Relaxed structures: CuTiO2

In CuTiO2, every Cu atom was replaced by Li or Na. Each began in the structure of CuTiO2, and the atoms and the lattice relaxed within its symmetry.

LiTiO2 (R-3m), unstable to distortion according to a learned potential, relaxed in PBEsol (VASP):
{"group": "R-3m", "cell": {"a": 2.959, "c": 17.251}, "sites": [["Li", "3b", 0, 0, 0.5], ["O", "6c", 0, 0, 0.398], ["Ti", "3a", 0, 0, 0]]}

NaTiO2 (R-3m), spin-polarized, unstable to distortion according to a learned potential, relaxed in PBEsol (VASP):
{"group": "R-3m", "cell": {"a": 3.018, "c": 19.738}, "sites": [["Na", "3b", 0, 0, 0.5], ["O", "6c", 0, 0, 0.3856], ["Ti", "3a", 0, 0, 0]]}

NaTiO2 (R-3m), held on the lattice of CuTiO2, relaxed in PBEsol (VASP):
{"group": "R-3m", "cell": {"a": 2.913, "c": 17.884}, "sites": [["Na", "3b", 0, 0, 0.5], ["O", "6c", 0, 0, 0.3905], ["Ti", "3a", 0, 0, 0]]}
